Relaxed structures: Rb3NbO8

In Rb3NbO8, every Rb atom was replaced by Na, K or Cs. Each began in the structure of Rb3NbO8, and the atoms and the lattice relaxed within its symmetry.

Na3NbO8 (I-42m), unstable to distortion according to a learned potential, relaxed in r2SCAN:
{"group": "I-42m", "cell": {"a": 6.165, "c": 7.707}, "sites": [["Na", "2b", 0, 0, 0.5], ["Na", "4d", 0, 0.5, 0.25], ["Nb", "2a", 0, 0, 0], ["O", "8i", 0.1569, 0.1569, 0.1917], ["O", "8i", 0.2331, 0.2331, 0.0191]]}

Cs3NbO8 (I-42m), held on the lattice of Rb3NbO8, relaxed in r2SCAN:
{"group": "I-42m", "cell": {"a": 7.1, "c": 7.965}, "sites": [["Cs", "2b", 0, 0, 0.5], ["Cs", "4d", 0, 0.5, 0.25], ["Nb", "2a", 0, 0, 0], ["O", "8i", 0.1345, 0.1345, 0.183], ["O", "8i", 0.2032, 0.2032, 0.0189]]}
